Relaxed structures: IrO2

Films of IrO2 with (100) faces were cut to different thicknesses. Each has the bulk's composition, and bare surfaces. The in-plane lattice was held at the bulk's, and all atoms relaxed.

The (100) surface of IrO2 (P42/mnm), 13.5 Å film, relaxed in PBEsol (Quantum ESPRESSO):
18
Lattice="4.4771 0 0 0 3.1584 0 0 0 25.9296" pbc="T T F"
O 3.791 1.579 6.406
Ir 4.43 0 7.338
O 0.913 1.579 8.135
O 3.141 0 8.817
Ir 2.2 1.579 9.589
O 1.314 0 10.43
O 3.561 1.579 11.012
Ir 4.438 0 11.845
O 0.836 1.579 12.685
O 3.074 0 13.245
Ir 2.2 1.579 14.084
O 1.323 0 14.918
O 3.552 1.579 15.5
Ir 4.439 0 16.34
O 0.903 1.579 17.113
O 3.151 0 17.795
Ir 2.192 1.579 18.591
O 1.552 0 19.523

The (100) surface of IrO2 (P42/mnm), 17.9 Å film, relaxed in PBEsol (Quantum ESPRESSO):
24
Lattice="4.4771 0 0 0 3.1584 0 0 0 30.4153" pbc="T T F"
O 3.804 1.579 6.403
Ir 4.44 0 7.337
O 0.921 1.579 8.135
O 3.151 0 8.818
Ir 2.209 1.579 9.589
O 1.321 0 10.429
O 3.571 1.579 11.01
Ir 4.446 0 11.846
O 0.839 1.579 12.691
O 3.077 0 13.239
Ir 2.211 1.579 14.087
O 1.349 0 14.938
O 3.588 1.579 15.477
Ir 4.449 0 16.329
O 0.838 1.579 17.176
O 3.077 0 17.724
Ir 2.207 1.579 18.569
O 1.332 0 19.405
O 3.56 1.579 19.986
Ir 4.448 0 20.826
O 0.913 1.579 21.597
O 3.16 0 22.28
Ir 2.201 1.579 23.078
O 1.566 0 24.012
